Relaxed structures: Al4Hf2ZrC6

One point defect at a time was put into Al4Hf2ZrC6: C vacancy (site 1 of 6); C vacancy (site 3 of 6); Zr-on-Hf antisite (site 1 of 2). The perfect cell has 52 atoms. Its lattice was held, and the atoms relaxed.

A neutral C vacancy (site 1 of 6) in Al4Hf2ZrC6 (R3m), 52-atom cell, relaxed in r2SCAN:
{"group": "R3m", "cell": {"a": 6.644, "c": 48.955}, "sites": [["Al", "3a", 0, 0, 0.1478], ["Al", "3a", 0, 0, 0.2317], ["Al", "3a", 0, 0, 0.7685], ["Al", "3a", 0, 0, 0.8521], ["Al", "9b", 0, 0.5, 0.1477], ["Al", "9b", 0.0008, 0.5004, 0.8519], ["Al", "9b", 0.0064, 0.5032, 0.2316], ["Al", "9b", 0.1674, 0.3349, 0.1017], ["C", "3a", 0, 0, 0.0833], ["C", "3a", 0, 0, 0.1923], ["C", "3a", 0, 0, 0.6929], ["C", "3a", 0, 0, 0.8081], ["C", "3a", 0, 0, 0.918], ["C", "9b", 0.0002, 0.5001, 0.3054], ["C", "9b", 0.0003, 0.5002, 0.1925], ["C", "9b", 0.0041, 0.502, 0.9175], ["C", "9b", 0.1667, 0.3335, 0.1413], ["C", "9b", 0.1673, 0.3345, 0.4167], ["C", "9b", 0.1678, 0.3357, 0.0265], ["Hf", "3a", 0, 0, 0.6131], ["Hf", "3a", 0, 0, 0.9996], ["Hf", "9b", 0.0109, 0.5055, 0.611], ["Hf", "9b", 0.1715, 0.343, 0.3341], ["Zr", "3a", 0, 0, 0.3874], ["Zr", "9b", 0.1677, 0.3354, 0.7217]]}

A neutral C vacancy (site 1 of 6) in Al4Hf2ZrC6 (R3m), 52-atom cell, relaxed in PBEsol:
{"group": "R3m", "cell": {"a": 6.619, "c": 48.722}, "sites": [["Al", "3a", 0, 0, 0.1477], ["Al", "3a", 0, 0, 0.232], ["Al", "3a", 0, 0, 0.7678], ["Al", "3a", 0, 0, 0.8525], ["Al", "9b", 0.0013, 0.5006, 0.2321], ["Al", "9b", 0.1667, 0.3334, 0.1859], ["Al", "9b", 0.167, 0.334, 0.4812], ["Al", "9b", 0.1695, 0.3391, 0.1011], ["C", "3a", 0, 0, 0.0817], ["C", "3a", 0, 0, 0.1921], ["C", "3a", 0, 0, 0.3071], ["C", "3a", 0, 0, 0.8075], ["C", "3a", 0, 0, 0.9171], ["C", "9b", 0.0001, 0.5001, 0.1923], ["C", "9b", 0.0012, 0.5006, 0.917], ["C", "9b", 0.0022, 0.5011, 0.3068], ["C", "9b", 0.1668, 0.3335, 0.0278], ["C", "9b", 0.1668, 0.3336, 0.1407], ["C", "9b", 0.1687, 0.3374, 0.4154], ["Hf", "3a", 0, 0, 0.0003], ["Hf", "3a", 0, 0, 0.3867], ["Hf", "9b", 0.0095, 0.5048, 0.9993], ["Hf", "9b", 0.172, 0.344, 0.7219], ["Zr", "3a", 0, 0, 0.6129], ["Zr", "9b", 0.0019, 0.5009, 0.612]]}

A neutral C vacancy (site 3 of 6) in Al4Hf2ZrC6 (R3m), 52-atom cell, relaxed in r2SCAN:
{"group": "R3m", "cell": {"a": 6.644, "c": 48.955}, "sites": [["Al", "3a", 0, 0, 0.1479], ["Al", "3a", 0, 0, 0.2319], ["Al", "3a", 0, 0, 0.7688], ["Al", "3a", 0, 0, 0.8529], ["Al", "9b", 0.0004, 0.5002, 0.8528], ["Al", "9b", 0.1668, 0.3336, 0.5653], ["Al", "9b", 0.1677, 0.3355, 0.4821], ["Al", "9b", 0.1798, 0.3596, 0.1023], ["C", "3a", 0, 0, 0.1923], ["C", "3a", 0, 0, 0.3055], ["C", "3a", 0, 0, 0.6942], ["C", "3a", 0, 0, 0.8082], ["C", "3a", 0, 0, 0.9169], ["C", "9b", 0.0001, 0.5001, 0.917], ["C", "9b", 0.0003, 0.5001, 0.1924], ["C", "9b", 0.0006, 0.5003, 0.3055], ["C", "9b", 0.0008, 0.5004, 0.6936], ["C", "9b", 0.1671, 0.3342, 0.1412], ["C", "9b", 0.1679, 0.3359, 0.4165], ["Hf", "3a", 0, 0, 0.6119], ["Hf", "3a", 0, 0, 0.9998], ["Hf", "9b", 0.0005, 0.5003, 0.9992], ["Hf", "9b", 0.1667, 0.3334, 0.9453], ["Zr", "3a", 0, 0, 0.3865], ["Zr", "9b", 0.008, 0.504, 0.387]]}

A neutral C vacancy (site 3 of 6) in Al4Hf2ZrC6 (R3m), 52-atom cell, relaxed in PBEsol:
{"group": "R3m", "cell": {"a": 6.619, "c": 48.722}, "sites": [["Al", "3a", 0, 0, 0.1469], ["Al", "3a", 0, 0, 0.2318], ["Al", "3a", 0, 0, 0.7676], ["Al", "3a", 0, 0, 0.8522], ["Al", "9b", 0.0005, 0.5002, 0.7675], ["Al", "9b", 0.0018, 0.5009, 0.8515], ["Al", "9b", 0.0234, 0.5117, 0.2316], ["Al", "9b", 0.1668, 0.3336, 0.4803], ["C", "3a", 0, 0, 0.0827], ["C", "3a", 0, 0, 0.1921], ["C", "3a", 0, 0, 0.306], ["C", "3a", 0, 0, 0.6944], ["C", "3a", 0, 0, 0.8076], ["C", "9b", 0.0007, 0.5003, 0.1923], ["C", "9b", 0.0029, 0.5015, 0.9174], ["C", "9b", 0.1667, 0.3335, 0.416], ["C", "9b", 0.1668, 0.3336, 0.1408], ["C", "9b", 0.167, 0.3339, 0.0277], ["C", "9b", 0.1671, 0.3343, 0.6398], ["Hf", "3a", 0, 0, 0.0002], ["Hf", "3a", 0, 0, 0.3877], ["Hf", "9b", 0.0001, 0.5001, 0.3877], ["Hf", "9b", 0.1669, 0.3338, 0.3341], ["Zr", "3a", 0, 0, 0.6137], ["Zr", "9b", 0.1708, 0.3417, 0.9465]]}

A neutral Zr-on-Hf antisite (site 1 of 2) in Al4Hf2ZrC6 (R3m), 52-atom cell, relaxed in r2SCAN:
{"group": "R3m", "cell": {"a": 6.644, "c": 48.955}, "sites": [["Al", "3a", 0, 0, 0.148], ["Al", "3a", 0, 0, 0.2318], ["Al", "3a", 0, 0, 0.7684], ["Al", "3a", 0, 0, 0.8522], ["Al", "9b", 0, 0.5, 0.148], ["Al", "9b", 0.1667, 0.3334, 0.1017], ["Al", "9b", 0.1667, 0.3334, 0.1856], ["Al", "9b", 0.1669, 0.3338, 0.5652], ["C", "3a", 0, 0, 0.0833], ["C", "3a", 0, 0, 0.1922], ["C", "3a", 0, 0, 0.3056], ["C", "3a", 0, 0, 0.6936], ["C", "3a", 0, 0, 0.8079], ["C", "3a", 0, 0, 0.9172], ["C", "9b", 0.0018, 0.5009, 0.917], ["C", "9b", 0.1667, 0.3334, 0.4167], ["C", "9b", 0.1667, 0.3334, 0.1413], ["C", "9b", 0.1667, 0.3334, 0.5257], ["C", "9b", 0.1668, 0.3335, 0.0269], ["C", "9b", 0.1675, 0.3351, 0.6391], ["Hf", "3a", 0, 0, 0.9998], ["Hf", "9b", 0.0002, 0.5001, 0.9998], ["Hf", "9b", 0.1667, 0.3334, 0.9453], ["Zr", "3a", 0, 0, 0.388], ["Zr", "3a", 0, 0, 0.6119], ["Zr", "9b", 0, 0.5, 0.388]]}

A neutral Zr-on-Hf antisite (site 1 of 2) in Al4Hf2ZrC6 (R3m), 52-atom cell, relaxed in PBEsol:
{"group": "R3m", "cell": {"a": 6.619, "c": 48.722}, "sites": [["Al", "3a", 0, 0, 0.2678], ["Al", "3a", 0, 0, 0.3523], ["Al", "3a", 0, 0, 0.6476], ["Al", "3a", 0, 0, 0.7321], ["Al", "9b", 0, 0.5, 0.7321], ["Al", "9b", 0.0001, 0.5, 0.6476], ["Al", "9b", 0.0003, 0.5001, 0.2677], ["Al", "9b", 0.1667, 0.3334, 0.6856], ["C", "3a", 0, 0, 0.1942], ["C", "3a", 0, 0, 0.3076], ["C", "3a", 0, 0, 0.4171], ["C", "3a", 0, 0, 0.5824], ["C", "3a", 0, 0, 0.6923], ["C", "3a", 0, 0, 0.8065], ["C", "9b", 0, 0.5, 0.4171], ["C", "9b", 0, 0.5, 0.3075], ["C", "9b", 0, 0.5, 0.6923], ["C", "9b", 0.0001, 0.5001, 0.8065], ["C", "9b", 0.0016, 0.5008, 0.1941], ["C", "9b", 0.1675, 0.3351, 0.9159], ["Hf", "3a", 0, 0, 0.5002], ["Hf", "9b", 0.0001, 0.5, 0.8877], ["Hf", "9b", 0.1667, 0.3335, 0.8335], ["Zr", "3a", 0, 0, 0.1124], ["Zr", "3a", 0, 0, 0.8877], ["Zr", "9b", 0.1667, 0.3333, 0.4457]]}
